Relaxed structures: Rb2CdCl4

In Rb2CdCl4, a fraction x of the Cl atoms was replaced by I. Every composition used one cell of 7 atoms with 4 of these sites, and the atoms and the lattice relaxed.

Rb2CdCl4 (I4/mmm), relaxed in PBE+D3(BJ) (VASP):
{"group": "I4/mmm", "cell": {"a": 5.221, "c": 16.182}, "sites": [["Cd", "2a", 0, 0, 0], ["Cl", "4c", 0, 0.5, 0], ["Cl", "4e", 0, 0, 0.1615], ["Rb", "4e", 0, 0, 0.3599]]}

Rb2CdCl4 (I4/mmm), relaxed in MS2 (VASP):
{"group": "I4/mmm", "cell": {"a": 5.24, "c": 16.236}, "sites": [["Cd", "2a", 0, 0, 0], ["Cl", "4c", 0, 0.5, 0], ["Cl", "4e", 0, 0, 0.16], ["Rb", "4e", 0, 0, 0.3606]]}

Rb2CdCl4 (I4/mmm), relaxed in PBE (CP2K):
{"group": "I4/mmm", "cell": {"a": 5.348, "c": 16.434}, "sites": [["Cd", "2a", 0, 0, 0], ["Cl", "4c", 0, 0.5, 0], ["Cl", "4e", 0, 0, 0.1596], ["Rb", "4e", 0, 0, 0.3612]]}

Rb2CdICl3 (Immm), unstable to distortion according to a learned potential, relaxed in PBE+D3(BJ) (VASP):
{"group": "Immm", "cell": {"a": 5.311, "b": 5.768, "c": 16.474}, "sites": [["Cd", "2a", 0, 0, 0], ["Cl", "2b", 0, 0.5, 0.5], ["Cl", "4i", 0, 0, 0.1599], ["I", "2d", 0, 0.5, 0], ["Rb", "4i", 0, 0, 0.3522]]}

Rb2CdICl3 (Immm), unstable to distortion according to a learned potential, relaxed in PBE (CP2K):
{"group": "Immm", "cell": {"a": 5.472, "b": 5.922, "c": 16.653}, "sites": [["Cd", "2a", 0, 0, 0], ["Cl", "2b", 0, 0.5, 0.5], ["Cl", "4i", 0, 0, 0.1583], ["I", "2d", 0, 0.5, 0], ["Rb", "4i", 0, 0, 0.3534]]}

Rb2CdI2Cl2 (I4/mmm), relaxed in PBE+D3(BJ) (VASP):
{"group": "I4/mmm", "cell": {"a": 5.334, "c": 17.687}, "sites": [["Cd", "2a", 0, 0, 0], ["Cl", "4c", 0, 0.5, 0], ["I", "4e", 0, 0, 0.1653], ["Rb", "4e", 0, 0, 0.3733]]}

Rb2CdI2Cl2 (I4/mmm), relaxed in MS2 (VASP):
{"group": "I4/mmm", "cell": {"a": 5.369, "c": 17.862}, "sites": [["Cd", "2a", 0, 0, 0], ["Cl", "4c", 0, 0.5, 0], ["I", "4e", 0, 0, 0.1625], ["Rb", "4e", 0, 0, 0.3744]]}

Rb2CdI2Cl2 (I4/mmm), relaxed in PBE (CP2K):
{"group": "I4/mmm", "cell": {"a": 5.476, "c": 18.245}, "sites": [["Cd", "2a", 0, 0, 0], ["Cl", "4c", 0, 0.5, 0], ["I", "4e", 0, 0, 0.1611], ["Rb", "4e", 0, 0, 0.3762]]}

Rb2CdI3Cl (Immm), unstable to distortion according to a learned potential, relaxed in PBE+D3(BJ) (VASP):
{"group": "Immm", "cell": {"a": 5.309, "b": 5.844, "c": 18.25}, "sites": [["Cd", "2a", 0, 0, 0], ["Cl", "2b", 0, 0.5, 0.5], ["I", "2d", 0, 0.5, 0], ["I", "4i", 0, 0, 0.1633], ["Rb", "4i", 0, 0, 0.3621]]}

Rb2CdI3Cl (Immm), unstable to distortion according to a learned potential, relaxed in PBE (CP2K):
{"group": "Immm", "cell": {"a": 5.476, "b": 6.005, "c": 18.667}, "sites": [["Cd", "2a", 0, 0, 0], ["Cl", "2b", 0, 0.5, 0.5], ["I", "2d", 0, 0.5, 0], ["I", "4i", 0, 0, 0.1603], ["Rb", "4i", 0, 0, 0.3642]]}

Rb2CdI4 (I4/mmm), unstable to distortion according to a learned potential, relaxed in PBE+D3(BJ) (VASP):
{"group": "I4/mmm", "cell": {"a": 5.915, "c": 18.006}, "sites": [["Cd", "2a", 0, 0, 0], ["I", "4c", 0, 0.5, 0], ["I", "4e", 0, 0, 0.1645], ["Rb", "4e", 0, 0, 0.3639]]}

Rb2CdI4 (I4/mmm), unstable to distortion according to a learned potential, relaxed in MS2 (VASP):
{"group": "I4/mmm", "cell": {"a": 5.955, "c": 18.144}, "sites": [["Cd", "2a", 0, 0, 0], ["I", "4c", 0, 0.5, 0], ["I", "4e", 0, 0, 0.1621], ["Rb", "4e", 0, 0, 0.3642]]}

Rb2CdI4 (I4/mmm), unstable to distortion according to a learned potential, relaxed in PBE (CP2K):
{"group": "I4/mmm", "cell": {"a": 6.104, "c": 18.396}, "sites": [["Cd", "2a", 0, 0, 0], ["I", "4c", 0, 0.5, 0], ["I", "4e", 0, 0, 0.1615], ["Rb", "4e", 0, 0, 0.3655]]}
